Trigonal NiRuF6 from first principles

NiRuF6 was derived from NiRhF6 (P312) by replacing Rh by Ru.

r2SCAN: meta-GGA DFT (VASP), gave the structure
PBEsol: plane-wave DFT (Quantum ESPRESSO), relaxed for itself
LDA+U: plane-wave DFT (GPAW; U = 6.2 eV on Ni 3d), at the r2SCAN geometry
PET-OMat-S: machine-learned potential, relaxed for itself

Computing times, on virtual CPUs of a shared Intel Xeon server
Method | k-points | One run
r2SCAN (VASP) | 9×9×8 | not given
r2SCAN (GPAW) | 9×9×8 | 5.3 min on 8 CPUs
PBEsol (Quantum ESPRESSO) | 9×9×8 | not given
LDA+U (GPAW) | 9×9×8 | 4.9 min on 4 CPUs
TPSS (VASP) | 9×9×8 | not given
r2SCAN-L (VASP) | 9×9×8 | not given
HSE06 (VASP) | 5×5×4 | not given
PET-OMat-S | n/a | under 1 s on 1 CPU
One run is the wall time to compute the 8-atom cell from scratch, at fixed geometry with those k-points, plus any analysis of its bands, orbitals and charges, which differs between methods.

The density of states is a broadened average over interpolated bands, and can be 20% or more from the value at the Fermi level itself. Bulk NiRuF6 was computed with parallel spins. At its relaxed geometry under PBEsol, one antiparallel start ends about 40 meV per magnetic atom higher, and no other order was tried.

{"space_group": "P312 (No. 149)", "abc_angstrom": [4.814, 4.814, 4.607], "angles": [90, 90, 120], "sites": [["F", "6l", 0.0106, 0.3406, 0.2522], ["Ni", "1a", 0, 0, 0], ["Ru", "1d", 0.3333, 0.6667, 0.5]]}

At 0 K, PET-OMat-S finds no imaginary vibration in a supercell of 64 atoms.

Property | r2SCAN | PBEsol | LDA+U | PET-OMat-S
Formation energy (eV/atom) | −2.062 | −1.671 | n/a | n/a
Spin moment per atom (μB) | 0.50 | 0.50 | 0.50 | n/a
Volume per atom (Å³) | 11.56 | 11.47 | n/a | 12.21
Bulk modulus (GPa) | n/a | n/a | n/a | 62
Density of states at E_F (states/eV per atom) | 0.62 | 0.59 | 0.87 | n/a

It has no band gap in r2SCAN, and the states at the Fermi level are mainly Ru d. PBEsol+DMFT in the program w2dynamics has no result, as its self-consistent loop didn't settle.